Relaxed structures: Au3Cu2

In Au3Cu2, a fraction x of the Au atoms was replaced by Ag. Every composition used one cell of 15 atoms with 9 of these sites, and the atoms and the lattice relaxed.

Au3Cu2 (P-3m1), relaxed in PBEsol (VASP):
{"group": "P-3m1", "cell": {"a": 4.212, "c": 5.21}, "sites": [["Au", "1a", 0, 0, 0], ["Au", "2d", "1/3", "2/3", 0.3485], ["Cu", "2d", "1/3", "2/3", 0.8427]]}

Au3Cu2 (P-3m1), relaxed in r2SCAN (GPAW):
{"group": "P-3m1", "cell": {"a": 4.264, "c": 5.292}, "sites": [["Au", "1a", 0, 0, 0], ["Au", "2d", "1/3", "2/3", 0.3481], ["Cu", "2d", "1/3", "2/3", 0.842]]}

Au3Cu2 (P-3m1), relaxed in r2SCAN-L (VASP):
{"group": "P-3m1", "cell": {"a": 4.285, "c": 5.318}, "sites": [["Au", "1a", 0, 0, 0], ["Au", "2d", "1/3", "2/3", 0.3488], ["Cu", "2d", "1/3", "2/3", 0.843]]}

Ag4Au5Cu6 (R3), relaxed in r2SCAN (GPAW):
{"group": "R3", "cell": {"a": 7.403, "c": 15.701}, "sites": [["Ag", "3a", 0, 0, 0.1161], ["Ag", "9b", 0.0028, 0.6668, 0.6666], ["Au", "3a", 0, 0, 0.4495], ["Au", "3a", 0, 0, 0.7815], ["Au", "9b", 0.0013, 0.3344, 0.8844], ["Cu", "3a", 0, 0, 0.2826], ["Cu", "3a", 0, 0, 0.6147], ["Cu", "3a", 0, 0, 0.9475], ["Cu", "9b", 0.0004, 0.3363, 0.0517]]}

Ag4Au5Cu6 (R3), relaxed in r2SCAN-L (VASP):
{"group": "R3", "cell": {"a": 7.455, "c": 15.759}, "sites": [["Ag", "3a", 0, 0, 0.7826], ["Ag", "9b", 0.0036, 0.667, 0.3333], ["Au", "3a", 0, 0, 0.1164], ["Au", "3a", 0, 0, 0.448], ["Au", "9b", 0.0017, 0.335, 0.5511], ["Cu", "3a", 0, 0, 0.2814], ["Cu", "3a", 0, 0, 0.6136], ["Cu", "3a", 0, 0, 0.9498], ["Cu", "9b", 0.0007, 0.3373, 0.7184]]}

Ag3Cu2 (P-3m1), relaxed in PBEsol (VASP) (doubtful):
{"group": "P-3m1", "cell": {"a": 4.212, "c": 5.21}, "sites": [["Ag", "1a", 0, 0, 0], ["Ag", "2d", "1/3", "2/3", 0.6458], ["Cu", "2d", "1/3", "2/3", 0.1466]]}
